Crystal record: Na2CuAsSe4 (I-42m)

Na2CuAsSe4 was built from Li2CuAsS4 (I-42m) by replacing Li by Na, then replacing S by Se.

Method
Structure relaxed by r2SCAN in our DFT code. Also run on that structure: the hybrid HSE06 (VASP). Relaxed separately: PBEsol (our DFT code) and the machine-learned potential MACE-MPA-0.

Computing times, on virtual CPUs of a shared AMD EPYC server
Method | k-points | One run
r2SCAN (our DFT code) | 10×10×10 | 4.3 min on 1 CPU
PBEsol (our DFT code) | 10×10×10 | 2.3 min on 1 CPU
v2-sregTM (VASP) | 10×10×10 | not given
HSE06 (VASP) | 5×5×5 | not given
HISS (our DFT code) | 10×10×10 | 78 s on 16 CPUs
MACE-MPA-0 | n/a | under 1 s on 1 CPU
One run is the wall time to compute the 8-atom cell from scratch, at fixed geometry with those k-points, plus any analysis of its bands, orbitals and charges, which differs between methods.

A machine-learned potential finds that this structure, once disturbed, distorts and gains at least 33 meV per atom.

Structure
Tetragonal, I-42m (No. 121), with a = 5.599 Å, c = 13.519 Å
Na 4d (0, 1/2, 1/4)
Se 8i (0.256, 0.256, 0.1008)
Cu 2a (0, 0, 0)
As 2b (0, 0, 1/2)

Na has 4 Se at 2.83 Å; Cu has 4 Se at 2.44 Å; As has 4 Se at 2.36 Å.

Properties
Band gap (eV): r2SCAN gives 0.37, HSE06 gives 1.04, PBEsol gives 0.00
Formation energy (eV/atom): r2SCAN gives −0.511, PBEsol gives −0.369, MACE-MPA-0 gives −0.435
Volume per atom (Å³): r2SCAN gives 26.48, PBEsol gives 26.09, MACE-MPA-0 gives 27.60
Harmonic-mean hole mass (m_e): r2SCAN gives 1.52
Highest TO phonon at Γ (cm⁻¹): r2SCAN gives 272, PBEsol gives 265, MACE-MPA-0 gives 241

In r2SCAN the valence edge is mainly Se p; the conduction edge is mainly Se p. The hybrid HISS in our DFT code disagrees on the band gap, giving 1.68 eV. r2SCAN+SOC in our DFT code has no result, as its electronic state failed the program's own checks.

Stability
At 0 K, r2SCAN finds no imaginary vibration at the zone centre, though PBEsol finds it unstable against strain.